Relaxed structures: CdSn3O4

In CdSn3O4, every Cd atom was replaced by Mg, Cu or Zn. Each began in the structure of CdSn3O4, and the atoms and the lattice relaxed within its symmetry.

CdSn3O4 (I4mm), unstable to distortion according to a learned potential, relaxed in r2SCAN+D3(BJ):
{"group": "I4mm", "cell": {"a": 5.376, "c": 9.139}, "sites": [["Cd", "2a", 0, 0, 0.8714], ["O", "8c", 0.2435, 0.2435, 0.2479], ["Sn", "2a", 0, 0, 0.3735], ["Sn", "4b", 0, 0.5, 0.1317]]}

MgSn3O4 (I4mm), relaxed in r2SCAN+D3(BJ):
{"group": "I4mm", "cell": {"a": 5.373, "c": 9.321}, "sites": [["Mg", "2a", 0, 0, 0.8162], ["O", "8c", 0.2479, 0.2479, 0.2571], ["Sn", "2a", 0, 0, 0.3792], ["Sn", "4b", 0, 0.5, 0.1382]]}

MgSn3O4 (I4mm), relaxed in rVV10:
{"group": "I4mm", "cell": {"a": 5.507, "c": 9.61}, "sites": [["Mg", "2a", 0, 0, 0.8108], ["O", "8c", 0.2496, 0.2496, 0.258], ["Sn", "2a", 0, 0, 0.3776], ["Sn", "4b", 0, 0.5, 0.1397]]}

CuSn3O4 (I4mm), spin-polarized, not the ground state, relaxed in r2SCAN+D3(BJ):
{"group": "I4mm", "cell": {"a": 5.349, "c": 9.389}, "sites": [["Cu", "2a", 0, 0, 0.7975], ["O", "8c", 0.2483, 0.2483, 0.2601], ["Sn", "2a", 0, 0, 0.3856], ["Sn", "4b", 0, 0.5, 0.1383]]}

CuSn3O4 (I4mm), spin-polarized, not the ground state, relaxed in rVV10:
{"group": "I4mm", "cell": {"a": 5.467, "c": 9.673}, "sites": [["Cu", "2a", 0, 0, 0.7977], ["O", "8c", 0.25, 0.25, 0.7602], ["Sn", "2a", 0, 0, 0.3845], ["Sn", "4b", 0, 0.5, 0.1384]]}

ZnSn3O4 (I4mm), relaxed in r2SCAN+D3(BJ):
{"group": "I4mm", "cell": {"a": 5.367, "c": 9.285}, "sites": [["O", "8c", 0.2475, 0.2475, 0.2569], ["Sn", "2a", 0, 0, 0.3819], ["Sn", "4b", 0, 0.5, 0.1365], ["Zn", "2a", 0, 0, 0.8174]]}

ZnSn3O4 (I4mm), relaxed in rVV10:
{"group": "I4mm", "cell": {"a": 5.505, "c": 9.564}, "sites": [["O", "8c", 0.2487, 0.2487, 0.2572], ["Sn", "2a", 0, 0, 0.3804], ["Sn", "4b", 0, 0.5, 0.1378], ["Zn", "2a", 0, 0, 0.8151]]}

MgSn3O4 (I4mm), held on the lattice of CdSn3O4, relaxed in r2SCAN+D3(BJ):
{"group": "I4mm", "cell": {"a": 5.376, "c": 9.138}, "sites": [["Mg", "2a", 0, 0, 0.8168], ["O", "8c", 0.2477, 0.2477, 0.2573], ["Sn", "2a", 0, 0, 0.3812], ["Sn", "4b", 0, 0.5, 0.1364]]}

MgSn3O4 (I4mm), held on the lattice of CdSn3O4, relaxed in rVV10:
{"group": "I4mm", "cell": {"a": 5.54, "c": 9.389}, "sites": [["Mg", "2a", 0, 0, 0.8101], ["O", "8c", 0.2497, 0.2497, 0.2585], ["Sn", "2a", 0, 0, 0.3794], ["Sn", "4b", 0, 0.5, 0.1384]]}
